Relaxed structures: TiPSe3

In TiPSe3, every Se atom was replaced by S or Te. Each began in the structure of TiPSe3, and the atoms and the lattice relaxed within its symmetry.

TiPS3 (R-3), spin-polarized, relaxed in PBE+D3(BJ) (VASP):
{"group": "R-3", "cell": {"a": 5.859, "c": 18.307}, "sites": [["P", "6c", 0, 0, 0.4398], ["S", "18f", 0.0006, 0.6582, 0.5858], ["Ti", "6c", 0, 0, 0.1667]]}

TiPS3 (R-3), held on the lattice of TiPSe3, spin-polarized, relaxed in PBE+D3(BJ) (VASP):
{"group": "R-3", "cell": {"a": 6.254, "c": 18.723}, "sites": [["P", "6c", 0, 0, 0.4406], ["S", "18f", 0.0001, 0.6645, 0.5787], ["Ti", "6c", 0, 0, 0.1666]]}
